Computed properties of K2AgAuSe2 (C2/m)

This crystal was derived from K2AgAuS2 (C2/m) by replacing S by Se.

r2SCAN: meta-GGA DFT (VASP), gave the structure
HSE06: hybrid DFT (VASP), relaxed for itself
PBEsol: plane-wave DFT (VASP), relaxed for itself
r2SCAN+D3(BJ): meta-GGA DFT (VASP), relaxed for itself

Computing times, on virtual CPUs of a shared Intel Xeon server
Method | k-points | One run
r2SCAN (VASP) | 5×5×4 | 3.2 min on 1 CPU
PBEsol (VASP) | 5×5×4 | 1.8 min on 1 CPU
r2SCAN+D3(BJ) (VASP) | 5×5×4 | 3.6 min on 1 CPU
DSH (VASP) | 3×3×2 | 2.2 min on 4 CPUs
HSE06 (VASP) | 3×3×3 | 3.5 min on 12 CPUs
One run is the wall time to compute the 6-atom cell from scratch, at fixed geometry with those k-points, plus any analysis of its bands, orbitals and charges, which differs between methods. One run of DSH (VASP) leaves out the run for its permittivity. Semilocal runs correct the energies, forces and stresses of HSE06 (VASP) for a coarse k-mesh, and a single run's time leaves them out.

The HSE06 k-mesh is coarse, which can put its gap about 0.05 eV off. A review of the runs doubts the harmonic-mean electron mass from r2SCAN (VASP) and HSE06 (VASP), as the result may have an error that comes from the set-up or the analysis.

Property | r2SCAN | HSE06 | PBEsol | r2SCAN+D3(BJ)
Band gap (eV) | 2.16 | 2.69 | 1.71 | 2.20
Formation energy (eV/atom) | −0.827 | −0.804 | −0.651 | −0.810
Volume per atom (Å³) | 29.41 | 30.71 | 28.68 | 28.12
Bulk modulus (GPa) | 18 | n/a | 16 | n/a
Harmonic-mean electron mass (m_e) | 0.651 | 0.601 | 0.383 | 0.435
Harmonic-mean hole mass (m_e) | 0.84 | 0.85 | 0.74 | 0.80
Shear modulus (GPa) | 9 | n/a | 8 | n/a
Debye temperature from elasticity (K) | 141 | n/a | 136 | n/a
Highest TO phonon at Γ (cm⁻¹) | n/a | n/a | 247 | n/a

In r2SCAN the gap is indirect; the valence edge is mainly Se p and Au d. With 7×7×5 k-points in place of 5×5×4, r2SCAN gives a harmonic-mean electron mass of 0.523 m_e. The machine-learned potential SevenNet-0 has no result, as it relaxes the parent to another structure.

At 0 K, PBEsol finds no imaginary vibration at the zone centre.

The crystal is monoclinic (C2/m). Its primitive cell in extended XYZ format, in Å:
6
Lattice="4.1579 -3.27 -0.0073 4.1579 3.27 -0.0073 -0.1801 0 6.49" pbc="T T T"
Se 1.719 0 4.888
Se 6.417 0 1.587
K 2.968 0 1.687
K 5.167 0 4.788
Ag 0 0 0
Au -0.09 0 3.245